Mn3Fe2Co2 (Cm)

The starting structure is that of Fe (Im-3m), with 3/7 of the Fe replaced by Mn and 2/7 of the Fe replaced by Co in one ordered arrangement.

Method
Structure relaxed by PBEsol in the program VASP. Also run on that structure: EV93 (VASP). Relaxed separately: the machine-learned potential PET-OMat-S.

Computing times, on virtual CPUs of a shared AMD EPYC server
Method | k-points | One run
PBEsol (VASP) | 15×9×9 | not given
EV93 (VASP) | 15×9×9 | not given
PET-OMat-S | n/a | under 1 s on 1 CPU
PBEsol+DMFT (w2dynamics) | 14×10×10 | 25 min on 16 CPUs
One run is the wall time to compute the 7-atom cell from scratch, at fixed geometry with those k-points, plus any analysis of its bands, orbitals and charges, which differs between methods. DMFT's k-points and times are for primitive cells, which can have fewer atoms, and one run covers its bands and all the iterations of its loop.

The formation energy's elemental references include antiferromagnetic fcc Mn. EV93 is Engel and Vosko's GGA, whose exchange was fitted to atoms' potentials and not to energies. The density of states is a broadened average over interpolated bands, and can be 20% or more from the value at the Fermi level itself. The spins were started parallel, and another order may lie lower.

Structure
The crystal is monoclinic (Cm). Its primitive cell in extended XYZ format, in Å:
7
Lattice="0.2592 0 -2.3798 0 -3.9035 0 -8.0155 1.9518 0.0541" pbc="T T T"
Mn -2.205 0 -1.035
Mn -4.369 0 -2.004
Mn -5.535 -1.952 -1.307
Fe -0.969 -1.952 -1.696
Fe -3.386 -1.952 -0.32
Co -7.757 -1.952 -2.24
Co -6.804 0 -0.7

Stability
At 0 K, PET-OMat-S finds no imaginary vibration in a supercell of 56 atoms. In PBEsol it is unstable against its elements.

Properties
Property | PBEsol | PET-OMat-S | EV93
Formation energy (eV/atom) | 0.101 | 0.070 | n/a
Spin moment per atom (μB) | 1.44 | n/a | 1.60
Volume per atom (Å³) | 10.63 | 11.25 | n/a
Bulk modulus (GPa) | n/a | 162 | n/a
Density of states at E_F (states/eV per atom) | 1.54 | n/a | 1.32

It has no band gap in PBEsol, and the states at the Fermi level are mainly Mn d and Co d. Dynamical mean-field theory (PBEsol+DMFT in w2dynamics; U = 7.3 eV and J = 0.88 eV on Co d; U = 6.6 eV and J = 0.82 eV on Fe d; U = 6 eV and J = 0.76 eV on Mn d) describes the paramagnet at 600 K. Such results depend on U and J. The paramagnet is a bad metal, in which d electrons of Fe scatter too strongly to form quasiparticles, so it has no mass enhancement. It has unscreened d moments of up to 1.7 μB.